SnPbZrTiO6 (R3m)

SnPbZrTiO6 was derived from Pb2ZrTiO6 (R3m) by replacing 50% of the Pb by Sn in an ordered pattern.

How was it computed?
Structure relaxed by PBEsol in the program VASP. Also run on that structure: the hybrid r2SCAN0 (our DFT code). Relaxed separately: revPBE+U (our DFT code; an effective U of 4 eV on Ti d (orthogonalised atomic orbitals)).

Computing times, on virtual CPUs of a shared Intel Xeon (Granite Rapids) server
Method | k-points | One run
PBEsol (VASP) | 5×5×5 | not given
revPBE+U (our DFT code) | 5×5×5 | 48 s on 1 CPU
r2SCAN+rVV10 (our DFT code) | 5×5×5 | 46 s on 1 CPU
r2SCAN0 (our DFT code) | 3×3×3 | 3.6 min on 1 CPU
One run is the wall time to compute the 10-atom cell from scratch, at fixed geometry with those k-points, plus any analysis of its bands, orbitals and charges, which differs between methods.

The r2SCAN0 k-mesh misses a band edge, which was reached by a step of 0.69 eV along the PBEsol bands. Spin-orbit coupling is left out of the properties listed below, though the crystal holds Pb. A static permittivity above about 25 can be sensitive to the pseudopotential for Ti. Programs then differ by 10 to 40%, and two that agree can share an error.

Where are the atoms?
The crystal is trigonal (R3m). Its primitive cell in extended XYZ format, in Å:
10
Lattice="2.8481 1.6444 4.7428 -2.8481 1.6444 4.7428 0 -3.2887 4.7428" pbc="T T T"
O 1.461 -0.843 8.158
O -1.331 0.769 5.917
O 0 1.687 8.158
O 0 -1.537 5.917
O -1.461 -0.843 8.158
O 1.331 0.769 5.917
Ti 0 0 7.268
Zr 0 0 0.217
Sn 0 0 11.262
Pb 0 0 4.022

What does the calculation predict?
Property | Method and value
Band gap (eV) | PBEsol gives 2.01, r2SCAN0 gives 4.14, revPBE+U gives 2.39
Formation energy (eV/atom) | PBEsol gives −2.471
Volume per atom (Å³) | PBEsol gives 13.33, revPBE+U gives 14.23
Mean static permittivity | PBEsol gives 75.9

In PBEsol the gap is indirect; the valence edge is mainly O p and Sn s; the conduction edge is mainly Ti d.

What is known of its stability?
At 0 K, PBEsol finds no imaginary vibration at the zone centre, though the machine-learned potential MACE-MPA-0 finds almost no stiffness against one strain.